Relaxed structures: SnO2

In SnO2, one Sn atom in 8 was replaced by Na, P or Pd. All runs used one cell of 24 atoms, in which the atoms and the lattice relaxed.

SnO2 (Pa-3), relaxed in SCAN+rVV10 (VASP):
{"group": "Pa-3", "cell": {"a": 5.095}, "sites": [["O", "8c", 0.1602, 0.6602, 0.8398], ["Sn", "4a", 0, 0, 0]]}

SnO2 (Pa-3), relaxed in HSE12s (VASP):
{"group": "Pa-3", "cell": {"a": 5.06}, "sites": [["O", "8c", 0.1601, 0.6601, 0.8399], ["Sn", "4a", 0, 0, 0]]}

Na substituting for Sn in SnO2 (Pa-3), 1 in 8, relaxed in r2SCAN (VASP):
{"group": "R-3", "cell": {"a": 7.322, "c": 17.663}, "sites": [["Na", "3a", 0, 0, 0], ["O", "6c", 0, 0, 0.1695], ["O", "6c", 0, 0, 0.3318], ["O", "18f", 0.0251, 0.7625, 0.4425], ["O", "18f", 0.0384, 0.6178, 0.6068], ["Sn", "3b", 0, 0, 0.5], ["Sn", "9d", 0, 0.5, 0.5], ["Sn", "9e", 0, 0.5, 0]]}

Na substituting for Sn in SnO2 (Pa-3), 1 in 8, relaxed in PBEsol (VASP):
{"group": "R-3", "cell": {"a": 7.337, "c": 17.673}, "sites": [["Na", "3a", 0, 0, 0], ["O", "6c", 0, 0, 0.1695], ["O", "6c", 0, 0, 0.332], ["O", "18f", 0.0236, 0.7617, 0.4423], ["O", "18f", 0.0385, 0.6173, 0.607], ["Sn", "3b", 0, 0, 0.5], ["Sn", "9d", 0, 0.5, 0.5], ["Sn", "9e", 0, 0.5, 0]]}

Na substituting for Sn in SnO2 (Pa-3), 1 in 8, relaxed in SCAN+rVV10 (VASP):
{"group": "R-3", "cell": {"a": 7.292, "c": 17.629}, "sites": [["Na", "3a", 0, 0, 0], ["O", "6c", 0, 0, 0.1699], ["O", "6c", 0, 0, 0.3313], ["O", "18f", 0.0247, 0.7624, 0.4423], ["O", "18f", 0.0398, 0.6188, 0.6068], ["Sn", "3b", 0, 0, 0.5], ["Sn", "9d", 0, 0.5, 0.5], ["Sn", "9e", 0, 0.5, 0]]}

Na substituting for Sn in SnO2 (Pa-3), 1 in 8, relaxed in AM05 (SIESTA):
{"group": "R-3", "cell": {"a": 7.41, "c": 17.798}, "sites": [["Na", "3a", 0, 0, 0], ["O", "6c", 0, 0, 0.1705], ["O", "6c", 0, 0, 0.3325], ["O", "18f", 0.0214, 0.7606, 0.4421], ["O", "18f", 0.0407, 0.6181, 0.6074], ["Sn", "3b", 0, 0, 0.5], ["Sn", "9d", 0, 0.5, 0.5], ["Sn", "9e", 0, 0.5, 0]]}

P substituting for Sn in SnO2 (Pa-3), 1 in 8, relaxed in r2SCAN (VASP):
{"group": "R-3", "cell": {"a": 7.06, "c": 18.026}, "sites": [["O", "6c", 0, 0, 0.1779], ["O", "6c", 0, 0, 0.3271], ["O", "18f", 0.0355, 0.8045, 0.9477], ["O", "18f", 0.0532, 0.597, 0.1098], ["P", "3a", 0, 0, 0], ["Sn", "3b", 0, 0, 0.5], ["Sn", "9d", 0, 0.5, 0.5], ["Sn", "9e", 0, 0.5, 0]]}

P substituting for Sn in SnO2 (Pa-3), 1 in 8, relaxed in PBEsol (VASP):
{"group": "R-3", "cell": {"a": 7.07, "c": 18.052}, "sites": [["O", "6c", 0, 0, 0.1783], ["O", "6c", 0, 0, 0.3275], ["O", "18f", 0.0354, 0.8045, 0.9476], ["O", "18f", 0.0517, 0.5941, 0.1101], ["P", "3a", 0, 0, 0], ["Sn", "3b", 0, 0, 0.5], ["Sn", "9d", 0, 0.5, 0.5], ["Sn", "9e", 0, 0.5, 0]]}

P substituting for Sn in SnO2 (Pa-3), 1 in 8, relaxed in SCAN+rVV10 (VASP):
{"group": "R-3", "cell": {"a": 7.043, "c": 17.961}, "sites": [["O", "6c", 0, 0, 0.1781], ["O", "6c", 0, 0, 0.3271], ["O", "18f", 0.0349, 0.8038, 0.9475], ["O", "18f", 0.0533, 0.5977, 0.1098], ["P", "3a", 0, 0, 0], ["Sn", "3b", 0, 0, 0.5], ["Sn", "9d", 0, 0.5, 0.5], ["Sn", "9e", 0, 0.5, 0]]}

P substituting for Sn in SnO2 (Pa-3), 1 in 8, relaxed in HSE06 (VASP):
{"group": "R-3", "cell": {"a": 7.035, "c": 17.973}, "sites": [["O", "6c", 0, 0, 0.1779], ["O", "6c", 0, 0, 0.3271], ["O", "18f", 0.0356, 0.8052, 0.9478], ["O", "18f", 0.0533, 0.5974, 0.1098], ["P", "3a", 0, 0, 0], ["Sn", "3b", 0, 0, 0.5], ["Sn", "9d", 0, 0.5, 0.5], ["Sn", "9e", 0, 0.5, 0]]}

P substituting for Sn in SnO2 (Pa-3), 1 in 8, relaxed in AM05 (SIESTA):
{"group": "R-3", "cell": {"a": 7.132, "c": 18.202}, "sites": [["O", "6c", 0, 0, 0.1797], ["O", "6c", 0, 0, 0.3282], ["O", "18f", 0.0348, 0.23, 0.9476], ["O", "18f", 0.0492, 0.4609, 0.1107], ["P", "3a", 0, 0, 0], ["Sn", "3b", 0, 0, 0.5], ["Sn", "9d", 0, 0.5, 0.5], ["Sn", "9e", 0, 0.5, 0]]}

Pd substituting for Sn in SnO2 (Pa-3), 1 in 8, relaxed in r2SCAN (VASP):
{"group": "R-3", "cell": {"a": 7.166, "c": 17.737}, "sites": [["O", "6c", 0, 0, 0.1733], ["O", "6c", 0, 0, 0.3303], ["O", "18f", 0.0449, 0.2675, 0.9445], ["O", "18f", 0.0535, 0.2757, 0.4436], ["Pd", "3a", 0, 0, 0], ["Sn", "3b", 0, 0, 0.5], ["Sn", "9d", 0, 0.5, 0.5], ["Sn", "9e", 0, 0.5, 0]]}

Pd substituting for Sn in SnO2 (Pa-3), 1 in 8, relaxed in PBEsol (VASP):
{"group": "R-3", "cell": {"a": 7.168, "c": 17.77}, "sites": [["O", "6c", 0, 0, 0.1738], ["O", "6c", 0, 0, 0.3307], ["O", "18f", 0.0456, 0.7794, 0.9449], ["O", "18f", 0.0559, 0.7793, 0.4438], ["Pd", "3a", 0, 0, 0], ["Sn", "3b", 0, 0, 0.5], ["Sn", "9d", 0, 0.5, 0.5], ["Sn", "9e", 0, 0.5, 0]]}

Pd substituting for Sn in SnO2 (Pa-3), 1 in 8, relaxed in SCAN+rVV10 (VASP):
{"group": "R-3", "cell": {"a": 7.145, "c": 17.688}, "sites": [["O", "6c", 0, 0, 0.1735], ["O", "6c", 0, 0, 0.3303], ["O", "18f", 0.0445, 0.7777, 0.9445], ["O", "18f", 0.0534, 0.7778, 0.4436], ["Pd", "3a", 0, 0, 0], ["Sn", "3b", 0, 0, 0.5], ["Sn", "9d", 0, 0.5, 0.5], ["Sn", "9e", 0, 0.5, 0]]}

Pd substituting for Sn in SnO2 (Pa-3), 1 in 8, relaxed in HSE06 (VASP):
{"group": "R-3", "cell": {"a": 7.135, "c": 17.676}, "sites": [["O", "6c", 0, 0, 0.1734], ["O", "6c", 0, 0, 0.3303], ["O", "18f", 0.0451, 0.7789, 0.9448], ["O", "18f", 0.0539, 0.7781, 0.4436], ["Pd", "3a", 0, 0, 0], ["Sn", "3b", 0, 0, 0.5], ["Sn", "9d", 0, 0.5, 0.5], ["Sn", "9e", 0, 0.5, 0]]}

Pd substituting for Sn in SnO2 (Pa-3), 1 in 8, relaxed in HSE12s (VASP):
{"group": "R-3", "cell": {"a": 7.09, "c": 17.56}, "sites": [["O", "6c", 0, 0, 0.1734], ["O", "6c", 0, 0, 0.3301], ["O", "18f", 0.0447, 0.7789, 0.9447], ["O", "18f", 0.0533, 0.7777, 0.4436], ["Pd", "3a", 0, 0, 0], ["Sn", "3b", 0, 0, 0.5], ["Sn", "9d", 0, 0.5, 0.5], ["Sn", "9e", 0, 0.5, 0]]}

Pd substituting for Sn in SnO2 (Pa-3), 1 in 8, relaxed in AM05 (SIESTA):
{"group": "R-3", "cell": {"a": 7.227, "c": 17.931}, "sites": [["O", "6c", 0, 0, 0.1749], ["O", "6c", 0, 0, 0.3316], ["O", "18f", 0.0463, 0.7816, 0.9452], ["O", "18f", 0.0549, 0.6066, 0.1109], ["Pd", "3a", 0, 0, 0], ["Sn", "3b", 0, 0, 0.5], ["Sn", "9d", 0, 0.5, 0.5], ["Sn", "9e", 0, 0.5, 0]]}
